Relaxed structures: SrAl2Si2

Films of SrAl2Si2 with (11-20) faces were cut to different thicknesses. Each has the bulk's composition, and bare surfaces. Indices refer to the conventional cell of the ordered crystal (P-3m1). The in-plane lattice was held at the bulk's, and all atoms relaxed.

The (11-20) surface of SrAl2Si2 (P-3m1), 4.2 Å film, relaxed in PBEsol (GPAW):
10
Lattice="7.3408 0 0 0 7.239 0 0 0 15.0899" pbc="T T F"
Si 5.323 1.179 6.359
Si 2.018 6.06 6.359
Sr 0 3.619 6.641
Al 2.841 1.079 6.831
Al 4.5 6.16 6.831
Al 4.5 2.541 8.259
Al 2.841 4.698 8.259
Sr 0 0 8.449
Si 2.018 2.44 8.731
Si 5.323 4.799 8.731
